Crystal record: In3AlO6 (R-3)

In3AlO6 was derived from In3AlO6 (R3; itself made from In2O3 by substitution) by rearranging the Al and In atoms into a pattern of space group R3.

Method
Structure relaxed by PBEsol in the program VASP. Relaxed separately: the machine-learned potential SevenNet-0.

Computing times, on virtual CPUs of a shared server
Method | k-points | One run
PBEsol (VASP) | 4×4×4 | 3 min on 2 CPUs
SevenNet-0 | n/a | under 1 s on 1 CPU
One run is the wall time to compute the 20-atom cell from scratch, at fixed geometry with those k-points, plus any analysis of its bands, orbitals and charges, which differs between methods.

Structure
The crystal is trigonal, R-3 (No. 148, hexagonal axes), with a = 5.309 Å, c = 28.783 Å. Its sites are O 18f (0.3718, 0.0405, 0.2106), 18f (0.0180, 0.3809, 0.0361); Al 6c (0, 0, 0.3260); In 6c (0, 0, 0.1776), 6c (0, 0, 0.4258), 6c (0, 0, 0.0659). Al has 6 O at 1.94 to 2.03 Å; In has 6 O at 2.08 to 2.28 Å.

Properties
Band gap (eV): PBEsol gives 1.67
Formation energy (eV/atom): PBEsol gives −1.971, SevenNet-0 gives −1.895
Volume per atom (Å³): PBEsol gives 11.71, SevenNet-0 gives 12.11
Bulk modulus (GPa): SevenNet-0 gives 164
Harmonic-mean electron mass (m_e): PBEsol gives 0.200

In PBEsol the gap is direct in this ordered cell; the valence edge is mainly O p; the conduction edge is mainly In s and O s.

Stability
At 0 K, SevenNet-0 finds no imaginary vibration in a supercell of 80 atoms. In PBEsol another ordering, of space group R3, lies 22 meV/atom lower.